Relaxed structures: LiCaAs

Films of LiCaAs with (001) faces were cut to different thicknesses. Each has the bulk's composition, and bare surfaces. The in-plane lattice was held at the bulk's, and all atoms relaxed.

LiCaAs (Pnma), relaxed in HSE06:
{"group": "Pnma", "cell": {"a": 7.231, "b": 4.305, "c": 7.904}, "sites": [["As", "4c", 0.2311, 0.75, 0.1033], ["Ca", "4c", 0.0146, 0.25, 0.303], ["Li", "4c", 0.1472, 0.25, 0.932]]}

LiCaAs (Pnma), relaxed in PBEsol:
{"group": "Pnma", "cell": {"a": 7.156, "b": 4.271, "c": 7.836}, "sites": [["As", "4c", 0.2315, 0.75, 0.1041], ["Ca", "4c", 0.0147, 0.25, 0.3035], ["Li", "4c", 0.1476, 0.25, 0.9318]]}

LiCaAs (Pnma), relaxed in r2SCAN:
{"group": "Pnma", "cell": {"a": 7.225, "b": 4.301, "c": 7.905}, "sites": [["As", "4c", 0.232, 0.75, 0.1034], ["Ca", "4c", 0.0153, 0.25, 0.3032], ["Li", "4c", 0.1468, 0.25, 0.9321]]}

The (001) surface of LiCaAs (Pnma), 3.9 Å film, relaxed in HSE06:
6
Lattice="7.2315 0 0 0 4.3048 0 0 0 16.0782" pbc="T T F"
Ca 6.935 1.076 6.643
As 5.392 3.229 7.533
Li 2.889 3.229 7.678
Li 4.343 1.076 8.4
As 1.84 1.076 8.545
Ca 0.297 3.229 9.436

The (001) surface of LiCaAs (Pnma), 3.9 Å film, relaxed in PBEsol:
6
Lattice="7.1556 0 0 0 4.2708 0 0 0 16.0782" pbc="T T F"
Ca 6.834 1.068 6.648
Li 2.85 3.203 7.582
As 5.34 3.203 7.586
As 1.815 1.068 8.492
Li 4.306 1.068 8.496
Ca 0.322 3.203 9.43

The (001) surface of LiCaAs (Pnma), 3.9 Å film, relaxed in r2SCAN:
6
Lattice="7.2251 0 0 0 4.3011 0 0 0 16.0782" pbc="T T F"
Ca 6.901 1.075 6.644
Li 2.891 3.226 7.623
As 5.393 3.226 7.574
As 1.832 1.075 8.504
Li 4.334 1.075 8.456
Ca 0.324 3.226 9.434

The (001) surface of LiCaAs (Pnma), 7.8 Å film, relaxed in HSE06:
12
Lattice="7.2315 0 0 0 4.3048 0 0 0 19.9969" pbc="T T F"
Ca 7.066 1.076 6.683
As 5.397 3.229 7.344
Li 2.816 3.229 7.4
Li 4.425 1.076 8.127
As 1.949 1.076 8.645
Ca 0.041 3.229 9.673
Ca 3.657 3.229 10.324
As 5.565 1.076 11.352
Li 0.809 1.076 11.87
Li 6.432 3.229 12.597
As 1.781 3.229 12.653
Ca 3.45 1.076 13.314

The (001) surface of LiCaAs (Pnma), 7.8 Å film, relaxed in PBEsol:
12
Lattice="7.1556 0 0 0 4.2708 0 0 0 19.9969" pbc="T T F"
Ca 6.993 1.068 6.698
Li 2.78 3.203 7.431
As 5.334 3.203 7.357
Li 4.455 1.068 8.325
As 1.91 1.068 8.714
Ca 7.15 3.203 9.647
Ca 3.572 3.203 10.35
As 5.487 1.068 11.283
Li 0.877 1.068 11.672
As 1.756 3.203 12.64
Li 6.358 3.203 12.566
Ca 3.415 1.068 13.299

The (001) surface of LiCaAs (Pnma), 7.8 Å film, relaxed in r2SCAN:
12
Lattice="7.2251 0 0 0 4.3011 0 0 0 19.9969" pbc="T T F"
Ca 7.06 1.075 6.679
Li 2.813 3.226 7.395
As 5.4 3.226 7.355
Li 4.422 1.075 8.136
As 1.941 1.075 8.648
Ca 0.04 3.226 9.672
Ca 3.652 3.226 10.325
As 5.554 1.075 11.349
Li 0.809 1.075 11.861
As 1.787 3.226 12.642
Li 6.426 3.226 12.602
Ca 3.447 1.075 13.318

The (001) surface of LiCaAs (Pnma), 11.8 Å film, relaxed in HSE06:
18
Lattice="7.2315 0 0 0 4.3048 0 0 0 23.9156" pbc="T T F"
Ca 7.037 1.076 6.669
As 5.355 3.229 7.276
Li 2.808 3.229 7.45
Li 4.481 1.076 8.292
As 1.915 1.076 8.715
Ca 7.143 3.229 9.633
Ca 3.569 3.229 10.388
As 5.557 1.076 11.22
Li 1.084 1.076 11.387
Li 6.147 3.229 12.529
As 1.674 3.229 12.696
Ca 3.662 1.076 13.528
Ca 0.089 1.076 14.283
As 5.317 3.229 15.201
Li 2.75 3.229 15.624
Li 4.423 1.076 16.466
As 1.877 1.076 16.64
Ca 0.195 3.229 17.247

The (001) surface of LiCaAs (Pnma), 11.8 Å film, relaxed in PBEsol:
18
Lattice="7.1556 0 0 0 4.2708 0 0 0 23.9156" pbc="T T F"
Ca 6.988 1.068 6.703
As 5.322 3.203 7.324
Li 2.784 3.203 7.478
Li 4.485 1.068 8.397
As 1.904 1.068 8.766
Ca 7.077 3.203 9.647
Ca 3.525 3.203 10.409
As 5.496 1.068 11.204
Li 1.078 1.068 11.393
Li 6.077 3.203 12.522
As 1.659 3.203 12.711
Ca 3.631 1.068 13.506
Ca 0.078 1.068 14.268
As 5.251 3.203 15.15
Li 2.67 3.203 15.519
Li 4.371 1.068 16.438
As 1.834 1.068 16.591
Ca 0.167 3.203 17.212

The (001) surface of LiCaAs (Pnma), 11.8 Å film, relaxed in r2SCAN:
18
Lattice="7.2251 0 0 0 4.3011 0 0 0 23.9156" pbc="T T F"
Ca 7.034 1.075 6.665
As 5.359 3.226 7.285
Li 2.806 3.226 7.444
Li 4.478 1.075 8.297
As 1.908 1.075 8.72
Ca 7.135 3.226 9.632
Ca 3.562 3.226 10.388
As 5.546 1.075 11.218
Li 1.081 1.075 11.389
Li 6.144 3.226 12.526
As 1.679 3.226 12.698
Ca 3.663 1.075 13.527
Ca 0.09 1.075 14.283
As 5.317 3.226 15.196
Li 2.748 3.226 15.618
Li 4.419 1.075 16.472
As 1.866 1.075 16.631
Ca 0.191 3.226 17.251

The (001) surface of LiCaAs (Pnma), 15.7 Å film, relaxed in HSE06:
24
Lattice="7.2315 0 0 0 4.3048 0 0 0 27.8343" pbc="T T F"
Ca 7.054 1.076 6.655
As 5.37 3.229 7.254
Li 2.828 3.229 7.447
Li 4.509 1.076 8.301
As 1.93 1.076 8.718
Ca 7.147 3.229 9.612
Ca 3.576 3.229 10.386
As 5.57 1.076 11.184
Li 1.083 1.076 11.399
Li 6.156 3.229 12.515
As 1.682 3.229 12.715
Ca 3.715 1.076 13.523
Ca 0.1 1.076 14.312
As 5.297 3.229 15.119
Li 2.541 3.229 15.319
Li 4.699 1.076 16.436
As 1.954 1.076 16.65
Ca 7.191 3.229 17.448
Ca 3.532 3.229 18.222
As 5.546 1.076 19.116
Li 0.893 1.076 19.534
Li 6.444 3.229 20.388
As 1.754 3.229 20.581
Ca 3.438 1.076 21.179

The (001) surface of LiCaAs (Pnma), 15.7 Å film, relaxed in PBEsol:
24
Lattice="7.1556 0 0 0 4.2708 0 0 0 27.8343" pbc="T T F"
Ca 6.996 1.068 6.706
As 5.327 3.203 7.318
Li 2.792 3.203 7.489
Li 4.497 1.068 8.41
As 1.909 1.068 8.783
Ca 7.073 3.203 9.645
Ca 3.523 3.203 10.423
As 5.499 1.068 11.191
Li 1.069 1.068 11.417
Li 6.081 3.203 12.525
As 1.655 3.203 12.738
Ca 3.67 1.068 13.52
Ca 0.092 1.068 14.314
As 5.233 3.203 15.097
Li 2.503 3.203 15.31
Li 4.646 1.068 16.417
As 1.921 1.068 16.643
Ca 7.101 3.203 17.411
Ca 3.495 3.203 18.189
As 5.487 1.068 19.052
Li 0.919 1.068 19.424
Li 6.369 3.203 20.345
As 1.749 3.203 20.516
Ca 3.418 1.068 21.128

The (001) surface of LiCaAs (Pnma), 15.7 Å film, relaxed in r2SCAN:
24
Lattice="7.2251 0 0 0 4.3011 0 0 0 27.8343" pbc="T T F"
Ca 7.05 1.075 6.65
As 5.374 3.226 7.262
Li 2.824 3.226 7.439
Li 4.503 1.075 8.303
As 1.922 1.075 8.721
Ca 7.139 3.226 9.611
Ca 3.568 3.226 10.386
As 5.559 1.075 11.182
Li 1.08 1.075 11.4
Li 6.154 3.226 12.514
As 1.687 3.226 12.717
Ca 3.717 1.075 13.521
Ca 0.104 1.075 14.314
As 5.299 3.226 15.117
Li 2.541 3.226 15.321
Li 4.692 1.075 16.434
As 1.946 1.075 16.652
Ca 7.18 3.226 17.448
Ca 3.527 3.226 18.223
As 5.535 1.075 19.113
Li 0.891 1.075 19.531
Li 6.437 3.226 20.396
As 1.761 3.226 20.573
Ca 3.437 1.075 21.185
